Relaxed structures: ZrCuSi2

In ZrCuSi2, every Si atom was replaced by Ga or Pb. Each began in the structure of ZrCuSi2, and the atoms and the lattice relaxed within its symmetry.

ZrCuGa2 (P4/nmm), held on the lattice of ZrCuSi2, relaxed in PBEsol (Quantum ESPRESSO):
{"group": "P4/nmm", "origin": 2, "cell": {"a": 3.671, "c": 8.958}, "sites": [["Cu", "2a", 0.25, 0.75, 0], ["Ga", "2b", 0.25, 0.75, 0.5], ["Ga", "2c", 0.25, 0.25, 0.1923], ["Zr", "2c", 0.25, 0.25, 0.7559]]}
